HfVTi2O8 (C2/m)

HfVTi2O8 was derived from HfWTi2O8 (C2/m; itself made from TiO2 by substitution) by replacing W by V.

VASP relaxed the cell in r2SCAN, with PBE PAW potentials (O, Ti_sv, V_sv, Hf_pv), a 520 eV cutoff, Gaussian smearing of 0.1 eV. A copy was also relaxed with PBEsol (VASP) and the machine-learned potential SevenNet-0.

Computing times, on virtual CPUs of a shared Intel Xeon server
Method | k-points | One run
r2SCAN (VASP) | 6×6×7 | not given
r2SCAN (GPAW) | 6×6×7 | 15 min on 8 CPUs
PBEsol (VASP) | 6×6×7 | not given
SCAN (VASP) | 6×6×7 | not given
HSE03 (VASP) | 3×3×4 | not given
SevenNet-0 | n/a | under 1 s on 1 CPU
One run is the wall time to compute the 12-atom cell from scratch, at fixed geometry with those k-points, plus any analysis of its bands, orbitals and charges, which differs between methods.

A machine-learned potential finds that this structure, once disturbed, distorts and gains at least 6 meV per atom. r2SCAN tends to overstate a metal's moments. r2SCAN often misses the gap of magnetic compounds like this one. The density of states is a broadened average over interpolated bands, and can be 20% or more from the value at the Fermi level itself. The spins were started parallel, and another order may lie lower. A review of the runs doubts the band gap, density of states and formation energy from r2SCAN (VASP) and SCAN (VASP), as the run may have ended in a false, metastable or unconverged electronic or spin state.

The crystal is monoclinic (C2/m). Its primitive cell in fractional coordinates:
a, b, c = 5.508, 5.508, 4.646 Å; α, β, γ = 90.17°, 90.17°, 66.26°
O 0.8348 0.3664 0.6975
O 0.6529 0.6529 0.2049
O 0.3471 0.3471 0.7951
O 0.6336 0.1652 0.3025
O 0.3664 0.8348 0.6975
O 0.1508 0.1508 0.1763
O 0.8492 0.8492 0.8237
O 0.1652 0.6336 0.3025
Ti 0.5 0 0
Ti 0 0.5 0
Hf 0 0 0.5
V 0.5 0.5 0.5

Method | Formation energy (eV/atom) | Spin moment per atom (μB) | Volume per atom (Å³) | Density of states within 0.4 eV of E_F (states/eV per atom)
r2SCAN | −3.277 | 0.08 | 10.75 | 0.23
PBEsol | −3.056 | 0.08 | 10.65 | 0.30
SevenNet-0 | n/a | n/a | 11.15 | n/a

It has no band gap in r2SCAN, and the states at the Fermi level are mainly V d. Local-orbital PBEsol in the program CP2K has no result, as it didn't converge within the allowed steps.

At 0 K, SevenNet-0 finds it unstable against strain.